Crystal record: Ta3W2C3Si2 (R3m)

Ta3W2C3Si2 was derived from Ta3Ti2C3Si2 (R3m; itself made from TaC by substitution) by replacing Ti by W.

Structure relaxed by PBEsol in the program VASP. Relaxed separately: the machine-learned potential PET-OMAD-S.

Computing times, on virtual CPUs of a shared server
Method | k-points | One run
PBEsol (VASP) | 11×11×11 | 3.1 min on 6 CPUs
r2SCAN (VASP) | 11×11×11 | 4.8 min on 12 CPUs
PET-OMAD-S | n/a | under 1 s on 1 CPU
One run is the wall time to compute the 10-atom cell from scratch, at fixed geometry with those k-points, plus any analysis of its bands, orbitals and charges, which differs between methods.

A machine-learned potential finds that this structure, once disturbed, distorts and gains at least 73 meV per atom. The density of states is a broadened average over interpolated bands, and can be 20% or more from the value at the Fermi level itself. The formation energy's elemental references include diamond-cubic C.

{"space_group": "R3m (No. 160, hexagonal axes)", "abc_angstrom": [3.06, 3.06, 47.53], "angles": [90, 90, 120], "sites": [["C", "3a", 0, 0, 0.7064], ["C", "3a", 0, 0, 0.0954], ["C", "3a", 0, 0, 0.901], ["Si", "3a", 0, 0, 0.4965], ["Si", "3a", 0, 0, 0.3012], ["W", "3a", 0, 0, 0.7858], ["W", "3a", 0, 0, 0.5917], ["Ta", "3a", 0, 0, 0.0135], ["Ta", "3a", 0, 0, 0.4005], ["Ta", "3a", 0, 0, 0.2081]]}

Method | Formation energy (eV/atom) | Volume per atom (Å³) | Density of states at E_F (states/eV per atom)
PBEsol | −0.286 | 12.85 | 0.63
PET-OMAD-S | −0.313 | 12.77 | n/a

It has no band gap in PBEsol, and the states at the Fermi level are mainly W d and Ta d.

At 0 K, PET-OMAD-S finds it unstable, with imaginary vibration at the zone centre (down to 29i cm⁻¹).